Relaxed structures: HgS

A uniaxial stress strained HgS along [11-20]. Positive strain is tensile. The atoms and the rest of the lattice relaxed, so that the only stress is the imposed one.

HgS (P63mc), -2% uniaxial strain along [11-20], relaxed in PBEsol (Quantum ESPRESSO):
{"group": "Cmc2_1", "cell": {"a": 4.078, "b": 7.282, "c": 34.127}, "sites": [["Hg", "4a", 0, 0.005, 0.6998], ["Hg", "4a", 0, 0.0066, 0.4997], ["Hg", "4a", 0, 0.3241, 0.0998], ["Hg", "4a", 0, 0.3335, 0.3997], ["Hg", "4a", 0, 0.3358, 0.7997], ["S", "4a", 0, 0.004, 0.6253], ["S", "4a", 0, 0.0062, 0.4253], ["S", "4a", 0, 0.3211, 0.0252], ["S", "4a", 0, 0.3328, 0.7253], ["S", "4a", 0, 0.3367, 0.3253]]}

HgS (P63mc), -1% uniaxial strain along [11-20], relaxed in PBEsol (Quantum ESPRESSO):
{"group": "Cmc2_1", "cell": {"a": 4.12, "b": 7.245, "c": 34.033}, "sites": [["Hg", "4a", 0, 0.003, 0.6999], ["Hg", "4a", 0, 0.0049, 0.4998], ["Hg", "4a", 0, 0.3275, 0.0999], ["Hg", "4a", 0, 0.3341, 0.3999], ["Hg", "4a", 0, 0.3345, 0.7999], ["S", "4a", 0, 0.0031, 0.6251], ["S", "4a", 0, 0.0039, 0.4251], ["S", "4a", 0, 0.3256, 0.0251], ["S", "4a", 0, 0.3335, 0.7251], ["S", "4a", 0, 0.3351, 0.3251]]}

HgS (P63mc), +1% uniaxial strain along [11-20], relaxed in PBEsol (Quantum ESPRESSO):
{"group": "Cmc2_1", "cell": {"a": 4.203, "b": 7.169, "c": 33.894}, "sites": [["Hg", "4a", 0, 0.003, 0.7002], ["Hg", "4a", 0, 0.005, 0.5001], ["Hg", "4a", 0, 0.3321, 0.3002], ["Hg", "4a", 0, 0.3327, 0.9002], ["Hg", "4a", 0, 0.339, 0.6002], ["S", "4a", 0, 0.003, 0.6249], ["S", "4a", 0, 0.0038, 0.4249], ["S", "4a", 0, 0.3315, 0.8249], ["S", "4a", 0, 0.3332, 0.2249], ["S", "4a", 0, 0.3412, 0.5248]]}

HgS (P63mc), +2% uniaxial strain along [11-20], relaxed in PBEsol (Quantum ESPRESSO):
{"group": "Cmc2_1", "cell": {"a": 4.245, "b": 7.134, "c": 33.803}, "sites": [["Hg", "4a", 0, 0.0048, 0.7003], ["Hg", "4a", 0, 0.0072, 0.5003], ["Hg", "4a", 0, 0.3308, 0.3003], ["Hg", "4a", 0, 0.3333, 0.9003], ["Hg", "4a", 0, 0.3421, 0.6003], ["S", "4a", 0, 0.0037, 0.6247], ["S", "4a", 0, 0.0061, 0.4247], ["S", "4a", 0, 0.3301, 0.8247], ["S", "4a", 0, 0.334, 0.2247], ["S", "4a", 0, 0.3462, 0.5247]]}

HgS (P63mc), +2% uniaxial strain along [11-20], relaxed in r2SCAN (VASP):
{"group": "Cmc2_1", "cell": {"a": 4.283, "b": 7.195, "c": 34.12}, "sites": [["Hg", "4a", 0, 0.0075, 0.7003], ["Hg", "4a", 0, 0.0127, 0.5002], ["Hg", "4a", 0, 0.33, 0.9003], ["Hg", "4a", 0, 0.3313, 0.3003], ["Hg", "4a", 0, 0.3467, 0.6003], ["S", "4a", 0, 0.0083, 0.6248], ["S", "4a", 0, 0.0093, 0.4247], ["S", "4a", 0, 0.3297, 0.8247], ["S", "4a", 0, 0.3314, 0.2247], ["S", "4a", 0, 0.3514, 0.5247]]}

HgS (P63mc), +2% uniaxial strain along [11-20], other dimensions held, relaxed in PBEsol (Quantum ESPRESSO):
{"group": "Cmc2_1", "cell": {"a": 4.245, "b": 7.208, "c": 33.971}, "sites": [["Hg", "4a", 0, 0.0037, 0.7003], ["Hg", "4a", 0, 0.0062, 0.5003], ["Hg", "4a", 0, 0.3319, 0.3003], ["Hg", "4a", 0, 0.3323, 0.9003], ["Hg", "4a", 0, 0.3404, 0.6003], ["S", "4a", 0, 0.0037, 0.6247], ["S", "4a", 0, 0.0049, 0.4247], ["S", "4a", 0, 0.3311, 0.8247], ["S", "4a", 0, 0.3332, 0.2247], ["S", "4a", 0, 0.3432, 0.5247]]}
